Relaxed structures: LaSc2BiO6

The amount of Zr in LaSc2BiO6 was varied, by putting it in place of one Sc atom (site 2 of 2) in cells of 40 and 20 atoms. In each cell the atoms and the lattice relaxed.

Zr substituting for Sc (site 2 of 2) in LaSc2BiO6 (R3), 12.5% Zr, spin-polarized, relaxed in PBEsol (VASP):
{"group": "R3", "cell": {"a": 11.492, "c": 14.032}, "sites": [["Bi", "3a", 0, 0, 0.4628], ["Bi", "9b", 0.0012, 0.5038, 0.4958], ["La", "3a", 0, 0, 0.9792], ["La", "9b", 0.0015, 0.5048, 0.9837], ["O", "9b", 0.0122, 0.2099, 0.4539], ["O", "9b", 0.0125, 0.3063, 0.9507], ["O", "9b", 0.0131, 0.8021, 0.9543], ["O", "9b", 0.0303, 0.1577, 0.1215], ["O", "9b", 0.041, 0.8685, 0.6384], ["O", "9b", 0.0449, 0.6669, 0.1293], ["O", "9b", 0.1704, 0.0458, 0.7965], ["O", "9b", 0.1818, 0.1371, 0.2827], ["Sc", "3a", 0, 0, 0.2155], ["Sc", "9b", 0.0019, 0.5012, 0.2199], ["Sc", "9b", 0.0029, 0.498, 0.7206], ["Zr", "3a", 0, 0, 0.716]]}

Zr substituting for Sc (site 2 of 2) in LaSc2BiO6 (R3), 25% Zr, spin-polarized, relaxed in PBEsol (VASP):
20
Lattice="-2.8901 -5.0058 0 2.8901 -5.0058 0 0 3.3372 9.2474" pbc="T T T"
Sc 0 -3.337 0.735
O 1.235 -4.667 1.73
O -1.77 -3.742 1.73
O 0.535 -1.602 1.73
Bi 0 -6.674 1.835
Sc 0 0 3.054
O -1.175 -5.342 4.162
O 2.324 -3.352 4.162
O -1.149 -1.317 4.162
La 0 -3.337 4.392
Zr 0 -6.674 5.276
O 0.48 -4.974 6.41
O -1.658 -2.934 6.41
O 1.178 -2.103 6.41
Bi 0 0 6.811
Sc 0 -3.337 7.713
O -0.552 -1.512 8.572
O 1.586 0.278 8.572
O -1.034 1.234 8.572
La 0 -6.674 8.932
